Computed properties of Ti4CrWGa4 (P4/m)

Ti4CrWGa4 was built from Ti2MoGa2 (P4/mbm) by replacing Mo by Cr, then replacing 50% of the Cr by W in an ordered pattern.

Structure relaxed by r2SCAN in the program VASP. Also run on that structure: PBEsol+SOC (VASP). Relaxed separately: PBEsol (GPAW).

Computing times, on virtual CPUs of a shared Intel Xeon server
Method | k-points | One run
r2SCAN (VASP) | 5×5×9 | not given
r2SCAN (GPAW) | 5×5×9 | 4 min on 8 CPUs
PBEsol (GPAW) | 5×5×9 | 2 min on 6 CPUs
PBEsol+SOC (VASP) | 5×5×9 | not given
TPSS (VASP) | 5×5×9 | not given
TM (VASP) | 5×5×9 | not given
PBEsol+DMFT (w2dynamics) | 10×6×6 | not given
One run is the wall time to compute the 10-atom cell from scratch, at fixed geometry with those k-points, plus any analysis of its bands, orbitals and charges, which differs between methods. DMFT's k-points and times are for primitive cells, which can have fewer atoms, and one run covers its bands and all the iterations of its loop.

r2SCAN tends to overstate a metal's moments. The density of states is a broadened average over interpolated bands, and can be 20% or more from the value at the Fermi level itself. The spins were started parallel, and another order may lie lower.

Formation energy (eV/atom): r2SCAN gives −0.373
Spin moment per atom (μB): r2SCAN gives 0.28, PBEsol gives 0.23, PBEsol+SOC gives 0.25
Volume per atom (Å³): r2SCAN gives 15.87, PBEsol gives 15.39
Density of states within 0.4 eV of E_F (states/eV per atom): r2SCAN gives 0.57, PBEsol gives 0.67, PBEsol+SOC gives 0.68

It has no band gap in r2SCAN, and the states at the Fermi level are mainly Ti d. Dynamical mean-field theory (PBEsol+DMFT in w2dynamics; U = 4.5 eV and J = 0.7 eV on Cr d; U = 3.7 eV and J = 0.57 eV on Ti d) describes the paramagnet at 600 K. Such results depend on U and J. The paramagnet is a metal whose carriers scatter off the localised d electrons of Cr, so no mass enhancement is given. It has unscreened d moments of up to 3.8 μB.

At 0 K, the machine-learned potential MACE-MPA-0 finds no imaginary vibration in a supercell of 20 atoms. Its r2SCAN energy of mixing from Ti2CrGa2 and Ti2WGa2 in the P4/mbm structure is −31 meV/atom.

The crystal is tetragonal (P4/m). Its primitive cell in JSON:
{"lattice_angstrom": [[6.7913, 0.0, 0.0], [0.0, 6.7913, 0.0], [0.0, 0.0, 3.4402]], "species": ["Ti", "Ti", "Ti", "Ti", "Ga", "Ga", "Ga", "Ga", "W", "Cr"], "fractional": [[0.1534, 0.6938, 0.0], [0.8466, 0.3062, 0.0], [0.3062, 0.1534, 0.0], [0.6938, 0.8466, 0.0], [0.3801, 0.8619, 0.5], [0.6199, 0.1381, 0.5], [0.1381, 0.3801, 0.5], [0.8619, 0.6199, 0.5], [0.0, 0.0, 0.5], [0.5, 0.5, 0.5]]}